Relaxed structures: La3PdGe3

Films of La3PdGe3 were cut with (010) or (100) faces. Each has the bulk's composition, and bare surfaces. Indices refer to the conventional cell of the ordered crystal (Imm2). The in-plane lattice was held at the bulk's, and all atoms relaxed.

The (010) surface of La3PdGe3 (Imm2), 10.8 Å film, relaxed in r2SCAN:
35
Lattice="18.9456 0 0 0 4.2813 0 0 0 21.6563" pbc="T T F"
Pd 2.098 0 6.409
Ge 4.608 0 6.406
Ge 6.064 2.141 6.541
La 9.305 2.141 6.49
La 16.495 2.141 6.45
Ge 0.821 2.141 6.609
La 12.938 0 6.848
Ge 10.137 0 8.44
Ge 15.779 0 8.542
La 0 0 8.647
La 3.432 2.141 8.599
Pd 11.659 2.141 8.634
La 6.903 0 8.665
Ge 14.191 2.141 8.691
Pd 2.196 0 10.828
Ge 4.614 0 10.828
La 13.045 0 10.828
Ge 0.801 2.141 10.828
Ge 6.226 2.141 10.828
La 9.508 2.141 10.828
La 16.469 2.141 10.828
La 0 0 13.01
La 6.903 0 12.992
Pd 11.659 2.141 13.022
Ge 14.191 2.141 12.965
Ge 15.779 0 13.114
La 3.432 2.141 13.058
Ge 10.137 0 13.216
La 12.938 0 14.809
Ge 0.821 2.141 15.048
Ge 6.064 2.141 15.116
Pd 2.098 0 15.247
La 9.305 2.141 15.167
La 16.495 2.141 15.206
Ge 4.608 0 15.25

The (010) surface of La3PdGe3 (Imm2), 10.8 Å film, relaxed in PBEsol:
35
Lattice="18.7884 0 0 0 4.2266 0 0 0 21.6563" pbc="T T F"
Pd 2.082 0 6.502
Ge 4.561 0 6.509
La 16.341 2.113 6.533
Ge 6.02 2.113 6.645
La 9.243 2.113 6.571
Ge 0.8 2.113 6.681
La 12.837 0 6.891
Ge 10.084 0 8.498
Ge 15.619 0 8.603
La 6.891 0 8.697
La 18.751 0 8.683
La 3.404 2.113 8.66
Pd 11.569 2.113 8.672
Ge 14.072 2.113 8.735
Pd 2.177 0 10.828
Ge 4.595 0 10.828
La 12.905 0 10.828
Ge 0.786 2.113 10.828
Ge 6.176 2.113 10.828
La 9.42 2.113 10.828
La 16.353 2.113 10.828
Ge 14.072 2.113 12.922
La 6.891 0 12.959
La 18.751 0 12.974
La 3.404 2.113 12.996
Pd 11.569 2.113 12.984
Ge 15.619 0 13.053
Ge 10.084 0 13.159
La 12.837 0 14.765
Ge 0.8 2.113 14.975
Ge 6.02 2.113 15.011
Ge 4.561 0 15.147
La 9.243 2.113 15.085
La 16.341 2.113 15.123
Pd 2.082 0 15.154

The (100) surface of La3PdGe3 (Imm2), 10.6 Å film, relaxed in r2SCAN:
35
Lattice="4.4135 0 0 0 18.9456 0 0 0 21.4532" pbc="T T F"
Ge 0 14.301 6.44
La 2.207 16.4 6.426
La 0 3.387 6.521
Ge 2.207 5.931 6.495
La 2.207 9.522 6.538
Ge 2.207 0.793 6.561
Pd 0 11.801 6.719
La 0 6.904 8.516
Ge 0 10.086 8.54
Pd 2.207 2.243 8.61
La 2.207 12.976 8.557
Ge 0 15.659 8.608
La 0 18.888 8.577
Ge 2.207 4.665 8.651
Ge 2.207 0.756 10.727
La 0 3.359 10.727
Ge 2.207 6.246 10.727
La 2.207 9.466 10.727
Pd 0 11.617 10.727
Ge 0 14.089 10.727
La 2.207 16.44 10.727
Pd 2.207 2.243 12.844
Ge 2.207 4.665 12.802
Ge 0 15.659 12.845
La 0 6.904 12.938
Ge 0 10.086 12.913
La 2.207 12.976 12.896
La 0 18.888 12.876
Pd 0 11.801 14.735
Ge 2.207 0.793 14.893
La 0 3.387 14.932
La 2.207 9.522 14.915
Ge 2.207 5.931 14.958
Ge 0 14.301 15.013
La 2.207 16.4 15.027

The (100) surface of La3PdGe3 (Imm2), 10.6 Å film, relaxed in PBEsol:
35
Lattice="4.3289 0 0 0 18.7884 0 0 0 21.4532" pbc="T T F"
Ge 2.164 5.902 6.53
Ge 0 14.159 6.451
La 2.164 16.285 6.503
Ge 2.164 0.719 6.596
La 0 3.402 6.623
La 2.164 9.452 6.577
Pd 0 11.689 6.732
Pd 2.164 2.219 8.592
La 0 6.897 8.554
Ge 0 10.033 8.581
La 2.164 12.836 8.588
Ge 0 15.489 8.625
La 0 18.702 8.639
Ge 2.164 4.643 8.681
Ge 2.164 0.789 10.727
La 0 3.334 10.727
Ge 2.164 6.203 10.727
La 2.164 9.363 10.727
Pd 0 11.521 10.727
Ge 0 13.972 10.727
La 2.164 16.317 10.727
Ge 2.164 4.643 12.772
Ge 0 15.489 12.828
La 0 18.702 12.814
Pd 2.164 2.219 12.862
La 0 6.897 12.899
Ge 0 10.033 12.872
La 2.164 12.836 12.865
Pd 0 11.689 14.722
La 0 3.402 14.83
Ge 2.164 0.719 14.857
Ge 2.164 5.902 14.923
La 2.164 9.452 14.876
Ge 0 14.159 15.002
La 2.164 16.285 14.95
